Relaxed structures: GaAlN2

Biaxial strain was applied to GaAlN2 in the (0001) plane. Positive strain is tensile. The atoms and the rest of the lattice relaxed, so that the only stress is the imposed one.

GaAlN2 (P3m1), -3% biaxial strain in the (0001) plane, relaxed in PBE (VASP):
{"group": "P3m1", "cell": {"a": 3.077, "c": 15.636}, "sites": [["Al", "1a", 0, 0, 0.4972], ["Al", "1a", 0, 0, 0.8308], ["Al", "1c", "2/3", "1/3", 0.3352], ["Ga", "1a", 0, 0, 0.1678], ["Ga", "1c", "2/3", "1/3", 0.6632], ["Ga", "1c", "2/3", "1/3", 0.9967], ["N", "1a", 0, 0, 0.0423], ["N", "1a", 0, 0, 0.3757], ["N", "1a", 0, 0, 0.7095], ["N", "1c", "2/3", "1/3", 0.2139], ["N", "1c", "2/3", "1/3", 0.5371], ["N", "1c", "2/3", "1/3", 0.8705]]}

GaAlN2 (P3m1), -3% biaxial strain in the (0001) plane, other dimensions held, relaxed in PBE (VASP):
{"group": "P3m1", "cell": {"a": 3.077, "c": 15.417}, "sites": [["Al", "1a", 0, 0, 0.4975], ["Al", "1a", 0, 0, 0.8312], ["Al", "1c", "2/3", "1/3", 0.3356], ["Ga", "1a", 0, 0, 0.1682], ["Ga", "1c", "2/3", "1/3", 0.6635], ["Ga", "1c", "2/3", "1/3", 0.997], ["N", "1a", 0, 0, 0.042], ["N", "1a", 0, 0, 0.3753], ["N", "1a", 0, 0, 0.7091], ["N", "1c", "2/3", "1/3", 0.2136], ["N", "1c", "2/3", "1/3", 0.5367], ["N", "1c", "2/3", "1/3", 0.8702]]}
